Relaxed structures: Mo4GaGeC2

Films of Mo4GaGeC2 with (11-20) faces were cut to different thicknesses. Each has the bulk's composition, and bare surfaces. Indices refer to the conventional cell of the ordered crystal (P-6m2). The in-plane lattice was held at the bulk's, and all atoms relaxed.

Mo4GaGeC2 (P-6m2), relaxed in PBEsol:
{"group": "P-6m2", "cell": {"a": 3.075, "c": 12.74}, "sites": [["C", "2i", "2/3", "1/3", 0.2525], ["Ga", "1a", 0, 0, 0], ["Ge", "1d", "1/3", "2/3", 0.5], ["Mo", "2g", 0, 0, 0.3426], ["Mo", "2h", "1/3", "2/3", 0.1645]]}

The (11-20) surface of Mo4GaGeC2 (P-6m2), 4.6 Å film, relaxed in r2SCAN:
24
Lattice="12.7026 0 0 0 5.3837 0 0 0 16.0755" pbc="T T F"
Ge 6.351 1.197 6.358
C 3.276 4.521 6.477
C 9.427 4.521 6.477
Mo 4.373 2.854 6.612
Mo 8.33 2.854 6.612
Ga 0 2.407 6.671
Mo 2.129 0.76 6.817
Mo 10.574 0.76 6.817
C 3.41 1.84 8.038
C 9.293 1.84 8.038
Ge 6.351 3.506 8.038
Mo 2.119 3.589 8.038
Mo 10.583 3.589 8.038
Ga 0 5.132 8.038
Mo 4.563 5.373 8.038
Mo 8.139 5.373 8.038
Mo 2.129 0.76 9.259
Mo 10.574 0.76 9.259
Ga 0 2.407 9.405
Mo 4.373 2.854 9.464
Mo 8.33 2.854 9.464
C 3.276 4.521 9.598
C 9.427 4.521 9.598
Ge 6.351 1.197 9.717

The (11-20) surface of Mo4GaGeC2 (P-6m2), 4.6 Å film, relaxed in PBEsol:
24
Lattice="12.7402 0 0 0 5.3269 0 0 0 16.0755" pbc="T T F"
Ge 6.37 1.157 6.412
C 3.274 4.468 6.485
C 9.466 4.468 6.485
Mo 4.387 2.815 6.631
Mo 8.353 2.815 6.631
Ga 0 2.411 6.67
Mo 2.12 0.759 6.81
Mo 10.62 0.759 6.81
C 3.388 1.815 8.038
C 9.352 1.815 8.038
Ge 6.37 3.494 8.038
Mo 2.13 3.555 8.038
Mo 10.61 3.555 8.038
Ga 0 5.081 8.038
Mo 4.543 5.318 8.038
Mo 8.197 5.318 8.038
Mo 2.12 0.759 9.266
Mo 10.62 0.759 9.266
Ga 0 2.411 9.405
Mo 4.387 2.815 9.445
Mo 8.353 2.815 9.445
C 3.274 4.468 9.59
C 9.466 4.468 9.59
Ge 6.37 1.157 9.663

The (11-20) surface of Mo4GaGeC2 (P-6m2), 6.2 Å film, relaxed in r2SCAN:
32
Lattice="12.7026 0 0 0 5.3837 0 0 0 17.6132" pbc="T T F"
Ge 6.351 1.197 6.306
C 3.281 4.508 6.474
C 9.421 4.508 6.474
Mo 4.341 2.81 6.576
Mo 8.362 2.81 6.576
Mo 2.165 0.759 6.75
Mo 10.537 0.759 6.75
Ga 0 2.444 6.895
Ge 6.351 3.566 7.9
Ga 0 5.21 7.882
Mo 4.538 0.002 8.048
Mo 8.164 0.002 8.048
C 3.344 1.828 8
C 9.359 1.828 8
Mo 2.137 3.624 8.092
Mo 10.566 3.624 8.092
Mo 2.137 0.932 9.521
Mo 10.566 0.932 9.521
Mo 4.538 2.694 9.565
Mo 8.164 2.694 9.565
C 3.344 4.52 9.613
C 9.359 4.52 9.613
Ge 6.351 0.875 9.713
Ga 0 2.519 9.731
Ga 0 5.136 10.719
Mo 2.165 3.451 10.863
Mo 10.537 3.451 10.863
Mo 4.341 0.118 11.037
Mo 8.362 0.118 11.037
C 3.281 1.816 11.139
C 9.421 1.816 11.139
Ge 6.351 3.889 11.307

The (11-20) surface of Mo4GaGeC2 (P-6m2), 6.2 Å film, relaxed in PBEsol:
32
Lattice="12.7402 0 0 0 5.3269 0 0 0 17.6132" pbc="T T F"
Ge 6.37 1.15 6.391
C 3.275 4.456 6.487
C 9.465 4.456 6.487
Mo 4.36 2.778 6.612
Mo 8.38 2.778 6.612
Mo 2.144 0.751 6.744
Mo 10.597 0.751 6.744
Ga 0 2.445 6.838
Ge 6.37 3.55 7.923
Ga 0 5.19 7.937
C 3.318 1.798 8.005
C 9.422 1.798 8.005
Mo 4.512 0.007 8.057
Mo 8.228 0.007 8.057
Mo 2.13 3.575 8.083
Mo 10.61 3.575 8.083
Mo 2.13 0.911 9.53
Mo 10.61 0.911 9.53
Mo 4.512 2.671 9.556
Mo 8.228 2.671 9.556
C 3.318 4.461 9.608
C 9.422 4.461 9.608
Ge 6.37 0.886 9.69
Ga 0 2.527 9.676
Ga 0 5.109 10.775
Mo 2.144 3.415 10.869
Mo 10.597 3.415 10.869
Mo 4.36 0.115 11.001
Mo 8.38 0.115 11.001
C 3.275 1.792 11.126
C 9.465 1.792 11.126
Ge 6.37 3.813 11.222

The (11-20) surface of Mo4GaGeC2 (P-6m2), 7.7 Å film, relaxed in r2SCAN:
40
Lattice="12.7026 0 0 0 5.3837 0 0 0 19.1509" pbc="T T F"
Ge 6.351 1.263 6.274
C 3.201 4.498 6.419
C 9.502 4.498 6.419
Mo 4.277 2.803 6.586
Mo 8.426 2.803 6.586
Mo 2.118 0.759 6.746
Mo 10.584 0.759 6.746
Ga 0 2.47 6.782
Ge 6.351 3.546 7.835
C 3.296 1.8 8.028
C 9.407 1.8 8.028
Ga 0 5.259 8.026
Mo 4.472 5.334 8.015
Mo 8.231 5.334 8.015
Mo 2.134 3.638 8.111
Mo 10.569 3.638 8.111
Mo 2.131 0.897 9.575
Ge 6.351 0.88 9.575
Mo 10.572 0.897 9.575
Ga 0 2.682 9.575
Mo 4.515 2.711 9.575
Mo 8.188 2.711 9.575
C 3.34 4.525 9.575
C 9.363 4.525 9.575
Mo 2.134 3.638 11.04
Mo 10.569 3.638 11.04
C 3.296 1.8 11.123
C 9.407 1.8 11.123
Ga 0 5.259 11.125
Mo 4.472 5.334 11.135
Mo 8.231 5.334 11.135
Ge 6.351 3.546 11.315
Mo 2.118 0.759 12.405
Mo 10.584 0.759 12.405
Ga 0 2.47 12.369
Mo 4.277 2.803 12.565
Mo 8.426 2.803 12.565
C 3.201 4.498 12.732
C 9.502 4.498 12.732
Ge 6.351 1.263 12.877

The (11-20) surface of Mo4GaGeC2 (P-6m2), 7.7 Å film, relaxed in PBEsol:
40
Lattice="12.7402 0 0 0 5.3269 0 0 0 19.1509" pbc="T T F"
Ge 6.37 1.19 6.382
C 3.213 4.444 6.45
C 9.527 4.444 6.45
Mo 4.312 2.772 6.636
Mo 8.428 2.772 6.636
Mo 2.115 0.756 6.758
Mo 10.626 0.756 6.758
Ga 0 2.454 6.768
Ge 6.37 3.551 7.875
C 3.284 1.784 8.048
C 9.456 1.784 8.048
Ga 0 5.202 8.014
Mo 4.454 5.29 8.041
Mo 8.287 5.29 8.041
Mo 2.128 3.593 8.109
Mo 10.612 3.593 8.109
Mo 2.112 0.883 9.575
Ge 6.37 0.879 9.575
Mo 10.629 0.883 9.575
Ga 0 2.658 9.575
Mo 4.498 2.691 9.575
Mo 8.242 2.691 9.575
C 3.307 4.467 9.575
C 9.433 4.467 9.575
Mo 2.128 3.593 11.042
Mo 10.612 3.593 11.042
C 3.284 1.784 11.103
C 9.456 1.784 11.103
Ga 0 5.202 11.137
Mo 4.454 5.29 11.11
Mo 8.287 5.29 11.11
Ge 6.37 3.551 11.276
Mo 2.115 0.756 12.393
Mo 10.626 0.756 12.393
Ga 0 2.454 12.383
Mo 4.312 2.772 12.515
Mo 8.428 2.772 12.515
C 3.213 4.444 12.701
C 9.527 4.444 12.701
Ge 6.37 1.19 12.769
